Crystal record: La6As3P (Cm)

La6As3P was built from La3P2 (P-3m1) by replacing 75% of the P by As in an ordered pattern.

The DFT code relaxed the cell in r2SCAN, with the DFT code's soft PAW datasets, plane waves to 500 eV, Gaussian smearing of 0.1 eV. A copy was also relaxed with the hybrid HSE06 and PBEsol.

Computing times, on virtual CPUs of a shared AMD EPYC server
Method | k-points | One run
r2SCAN | 7×7×7 | 3.9 min on 2 CPUs
PBEsol | 7×7×7 | 4.5 min on 1 CPU
r2SCAN+D3(BJ)-ATM | 7×7×7 | 2.9 min on 2 CPUs
HSE06 | 7×7×7 | 1.9 min on 16 CPUs
One run is the wall time to compute the 10-atom cell from scratch, at fixed geometry with those k-points, plus any analysis of its bands, orbitals and charges, which differs between methods.

The formation energy's elemental references include orthorhombic P. HSE06 tends to make a metal's bands too wide and its moments too large, so a GGA is often nearer to measurement. The density of states is a broadened average over interpolated bands, and can be 20% or more from the value at the Fermi level itself.

data_La6As3P
_symmetry_space_group_name_H-M 'Cm'
_symmetry_Int_Tables_number 8
_cell_length_a 22.206
_cell_length_b 4.31
_cell_length_c 7.461
_cell_angle_alpha 90
_cell_angle_beta 109.51
_cell_angle_gamma 90
loop_
_atom_site_label
_atom_site_fract_x
_atom_site_fract_y
_atom_site_fract_z
As1 0.4126 0 0.7461
As2 0.9138 0 0.2479
As3 0.5879 0 0.2541
P1 0.0866 0 0.7526
La1 0.001 0 0.9978
La2 0.5016 0 0.5046
La3 0.1641 0 0.5041
La4 0.6624 0 0.9873
La5 0.8346 0 0.501
La6 0.3354 0 0.0044

At 0 K, r2SCAN finds no imaginary vibration at the zone centre.

Formation energy (eV/atom): r2SCAN gives −1.405, HSE06 gives −1.416, PBEsol gives −1.160
Volume per atom (Å³): r2SCAN gives 33.65, HSE06 gives 33.36, PBEsol gives 32.01
Density of states within 0.4 eV of E_F (states/eV per atom): r2SCAN gives 0.77, HSE06 gives 0.55, PBEsol gives 0.87

It has no band gap in r2SCAN, and the states at the Fermi level are mainly La d. It has none in HSE06 either.